Monoclinic Cd2Br3Cl3 from first principles

Cd2Br3Cl3 was built from HgBr3 (C2) by replacing Hg by Cd, then replacing 50% of the Br by Cl in an ordered pattern.

Method
Our DFT code relaxed the cell in PBEsol, with our DFT code's soft PAW datasets, plane waves to 420 eV, Gaussian smearing of 0.02 eV. That geometry also served for G0W0@HSE06 (VASP).

Computing times, on virtual CPUs of a shared AMD EPYC server
Method | k-points | One run
PBEsol (our DFT code) | 5×5×3 | 52 s on 1 CPU
DSH (our DFT code) | 3×3×2 | 1.7 min on 1 CPU
HSE06 (VASP) | 3×3×2 | not given
G0W0@HSE06 (VASP) | 2×2×2 | not given
evGW0@r2SCAN (VASP) | 2×2×2 | not given
One run is the wall time to compute the 8-atom cell from scratch, at fixed geometry with those k-points, plus any analysis of its bands, orbitals and charges, which differs between methods. One run of DSH (our DFT code) leaves out the run for its permittivity.

The G0W0@HSE06 k-mesh misses a band edge, which was reached by a step of 0.23 eV along the PBEsol bands. The formation energy's elemental references include the Br2 molecule.

Structure
data_Cd2Br3Cl3
_symmetry_space_group_name_H-M 'C2'
_symmetry_Int_Tables_number 5
_cell_length_a 12.027
_cell_length_b 6.218
_cell_length_c 9.18
_cell_angle_alpha 90
_cell_angle_beta 124.56
_cell_angle_gamma 90
loop_
_atom_site_label
_atom_site_fract_x
_atom_site_fract_y
_atom_site_fract_z
Cl1 0 0.7641 0
Br1 0 0.7272 0.5
Br2 0.102 0.2555 0.8196
Cl2 0.2592 0.229 0.3484
Cd1 0.1947 0.9999 0.0887

Properties
Method | Band gap (eV) | Formation energy (eV/atom) | Volume per atom (Å³) | Harmonic-mean electron mass (m_e)
PBEsol | 2.53 | −0.801 | 35.33 | 1.093
G0W0@HSE06 | 5.71 | n/a | n/a | n/a

In PBEsol the gap is indirect; the valence edge is mainly Br p and Cl p; the conduction edge is mainly Br p and Cl p. The self-consistent evGW0@r2SCAN in the program VASP gives a band gap of 5.69 eV. Local-orbital PBEsol in the program GPAW disagrees on the harmonic-mean electron mass, giving 1.449 m_e. r2SCAN in our DFT code has no result, as it relaxes the crystal to another structure. r2SCAN in the program VASP has no result, as it relaxes the crystal to another structure.

Stability
At 0 K, PBEsol finds almost no stiffness against one strain. Its PBEsol energy of mixing from CdBr3 and CdCl3 in the C2 structure is −14 meV/atom.